BaLaCu2Ge2 (P4mm)

BaLaCu2Ge2 was derived from BaLaRu2Ge2 (P4mm) by replacing Ru by Cu.

The DFT code relaxed the cell in r2SCAN, with the DFT code's soft PAW datasets, plane waves to 500 eV, Gaussian smearing of 0.1 eV. A copy was also relaxed with the hybrid HSE06.

Computing times, on virtual CPUs of a shared AMD EPYC server
Method | k-points | One run
r2SCAN | 9×9×5 | 67 s on 1 CPU
r2SCAN+SOC | 9×9×5 | 1.7 min on 8 CPUs
HSE12s | 7×7×4 | 66 s on 4 CPUs
HSE06 | 7×7×4 | 64 s on 4 CPUs
One run is the wall time to compute the 6-atom cell from scratch, at fixed geometry with those k-points, plus any analysis of its bands, orbitals and charges, which differs between methods.

The plasma energy is the unscreened one, from the bands' slopes on the Fermi surface, which was sampled on a fine grid of its own, and not on the k-mesh. It is not the plasmon's energy, which is shifted by transitions between bands. Among metals that have been measured, Drude fits to optical data mostly come within 10% of such values for simple and noble metals. They are up to about 40% lower for transition metals and their compounds, and lower still for strongly correlated ones. The mean over directions is a root mean square, and can be far from the value in any one direction: here the values in the basal plane and along c differ by a factor of up to 4.2. The resistivity is only the part that phonons cause in a perfect, ordered crystal, by the Boltzmann equation with harmonic phonons and no thermal expansion. In tests, half of 74 compounds measured 1.1 to 2 times r2SCAN's value, or 1.2 to 2.1 times PBEsol's, in part from their defects. A quarter measured more, carbides often several times as much, and a few about a third less than was computed. The mean over directions is the inverse of the mean conductivity, and is near a polycrystal's value. HSE06 tends to make a metal's bands too wide and its moments too large, so a GGA is often nearer to measurement.

Property | Method and value
Formation energy (eV/atom) | r2SCAN gives −0.505, HSE06 gives −0.513
Volume per atom (Å³) | r2SCAN gives 23.66, HSE06 gives 23.88
Resistivity from phonons at 300 K (mean over directions), in μΩ cm | r2SCAN gives 54.6
Drude plasma energy (mean over directions), in eV | r2SCAN gives 2.74

It has no band gap in r2SCAN. It has none in HSE12s or HSE06 either.

At 0 K, r2SCAN finds no imaginary vibration in a supercell of 108 atoms.

The crystal is tetragonal (P4mm). Its primitive cell in JSON:
{"lattice_angstrom": [[4.3977, 0.0, 0.0], [0.0, 4.3977, 0.0], [0.0, 0.0, 7.341]], "species": ["Ge", "Ge", "Cu", "Cu", "Ba", "La"], "fractional": [[0.0, 0.0, 0.4764], [0.5, 0.5, 0.8341], [0.5, 0.0, 0.6615], [0.0, 0.5, 0.6615], [0.0, 0.0, 0.9916], [0.5, 0.5, 0.3835]]}